Relaxed structures: TaPd6Al

A uniaxial stress strained TaPd6Al along [001]. Positive strain is tensile. The atoms and the rest of the lattice relaxed, so that the only stress is the imposed one.

TaPd6Al (P4/mmm), relaxed in r2SCAN (VASP):
{"group": "P4/mmm", "cell": {"a": 3.91, "c": 7.795}, "sites": [["Al", "1b", 0, 0, 0.5], ["Pd", "1c", 0.5, 0.5, 0], ["Pd", "1d", 0.5, 0.5, 0.5], ["Pd", "4i", 0, 0.5, 0.2483], ["Ta", "1a", 0, 0, 0]]}

TaPd6Al (P4/mmm), relaxed in SG4 (VASP):
{"group": "P4/mmm", "cell": {"a": 3.882, "c": 7.746}, "sites": [["Al", "1b", 0, 0, 0.5], ["Pd", "1c", 0.5, 0.5, 0], ["Pd", "1d", 0.5, 0.5, 0.5], ["Pd", "4i", 0, 0.5, 0.2483], ["Ta", "1a", 0, 0, 0]]}

TaPd6Al (P4/mmm), -1% uniaxial strain along [001], relaxed in r2SCAN (VASP):
{"group": "P4/mmm", "cell": {"a": 3.924, "c": 7.719}, "sites": [["Al", "1b", 0, 0, 0.5], ["Pd", "1c", 0.5, 0.5, 0], ["Pd", "1d", 0.5, 0.5, 0.5], ["Pd", "4i", 0, 0.5, 0.2487], ["Ta", "1a", 0, 0, 0]]}

TaPd6Al (P4/mmm), -1% uniaxial strain along [001], relaxed in PBEsol (VASP):
{"group": "P4/mmm", "cell": {"a": 3.896, "c": 7.67}, "sites": [["Al", "1b", 0, 0, 0.5], ["Pd", "1c", 0.5, 0.5, 0], ["Pd", "1d", 0.5, 0.5, 0.5], ["Pd", "4i", 0, 0.5, 0.2485], ["Ta", "1a", 0, 0, 0]]}

TaPd6Al (P4/mmm), -1% uniaxial strain along [001], relaxed in SG4 (VASP):
{"group": "P4/mmm", "cell": {"a": 3.895, "c": 7.669}, "sites": [["Al", "1b", 0, 0, 0.5], ["Pd", "1c", 0.5, 0.5, 0], ["Pd", "1d", 0.5, 0.5, 0.5], ["Pd", "4i", 0, 0.5, 0.2486], ["Ta", "1a", 0, 0, 0]]}

TaPd6Al (P4/mmm), +1% uniaxial strain along [001], relaxed in r2SCAN (VASP):
{"group": "P4/mmm", "cell": {"a": 3.897, "c": 7.875}, "sites": [["Al", "1b", 0, 0, 0.5], ["Pd", "1c", 0.5, 0.5, 0], ["Pd", "1d", 0.5, 0.5, 0.5], ["Pd", "4i", 0, 0.5, 0.2479], ["Ta", "1a", 0, 0, 0]]}

TaPd6Al (P4/mmm), +1% uniaxial strain along [001], relaxed in PBEsol (VASP):
{"group": "P4/mmm", "cell": {"a": 3.87, "c": 7.825}, "sites": [["Al", "1b", 0, 0, 0.5], ["Pd", "1c", 0.5, 0.5, 0], ["Pd", "1d", 0.5, 0.5, 0.5], ["Pd", "4i", 0, 0.5, 0.2477], ["Ta", "1a", 0, 0, 0]]}

TaPd6Al (P4/mmm), +1% uniaxial strain along [001], relaxed in SG4 (VASP):
{"group": "P4/mmm", "cell": {"a": 3.869, "c": 7.824}, "sites": [["Al", "1b", 0, 0, 0.5], ["Pd", "1c", 0.5, 0.5, 0], ["Pd", "1d", 0.5, 0.5, 0.5], ["Pd", "4i", 0, 0.5, 0.2479], ["Ta", "1a", 0, 0, 0]]}

TaPd6Al (P4/mmm), +2% uniaxial strain along [001], relaxed in r2SCAN (VASP):
{"group": "P4/mmm", "cell": {"a": 3.885, "c": 7.953}, "sites": [["Al", "1b", 0, 0, 0.5], ["Pd", "1c", 0.5, 0.5, 0], ["Pd", "1d", 0.5, 0.5, 0.5], ["Pd", "4i", 0, 0.5, 0.2475], ["Ta", "1a", 0, 0, 0]]}

TaPd6Al (P4/mmm), +2% uniaxial strain along [001], relaxed in PBEsol (VASP):
{"group": "P4/mmm", "cell": {"a": 3.858, "c": 7.902}, "sites": [["Al", "1b", 0, 0, 0.5], ["Pd", "1c", 0.5, 0.5, 0], ["Pd", "1d", 0.5, 0.5, 0.5], ["Pd", "4i", 0, 0.5, 0.2473], ["Ta", "1a", 0, 0, 0]]}

TaPd6Al (P4/mmm), +2% uniaxial strain along [001], relaxed in SG4 (VASP):
{"group": "P4/mmm", "cell": {"a": 3.858, "c": 7.901}, "sites": [["Al", "1b", 0, 0, 0.5], ["Pd", "1c", 0.5, 0.5, 0], ["Pd", "1d", 0.5, 0.5, 0.5], ["Pd", "4i", 0, 0.5, 0.2475], ["Ta", "1a", 0, 0, 0]]}

TaPd6Al (P4/mmm), +2% uniaxial strain along [001], other dimensions held, relaxed in r2SCAN (VASP):
{"group": "P4/mmm", "cell": {"a": 3.91, "c": 7.953}, "sites": [["Al", "1b", 0, 0, 0.5], ["Pd", "1c", 0.5, 0.5, 0], ["Pd", "1d", 0.5, 0.5, 0.5], ["Pd", "4i", 0, 0.5, 0.2471], ["Ta", "1a", 0, 0, 0]]}

TaPd6Al (P4/mmm), +2% uniaxial strain along [001], other dimensions held, relaxed in PBEsol (VASP):
{"group": "P4/mmm", "cell": {"a": 3.882, "c": 7.902}, "sites": [["Al", "1b", 0, 0, 0.5], ["Pd", "1c", 0.5, 0.5, 0], ["Pd", "1d", 0.5, 0.5, 0.5], ["Pd", "4i", 0, 0.5, 0.2469], ["Ta", "1a", 0, 0, 0]]}

TaPd6Al (P4/mmm), +2% uniaxial strain along [001], other dimensions held, relaxed in SG4 (VASP):
{"group": "P4/mmm", "cell": {"a": 3.882, "c": 7.901}, "sites": [["Al", "1b", 0, 0, 0.5], ["Pd", "1c", 0.5, 0.5, 0], ["Pd", "1d", 0.5, 0.5, 0.5], ["Pd", "4i", 0, 0.5, 0.247], ["Ta", "1a", 0, 0, 0]]}
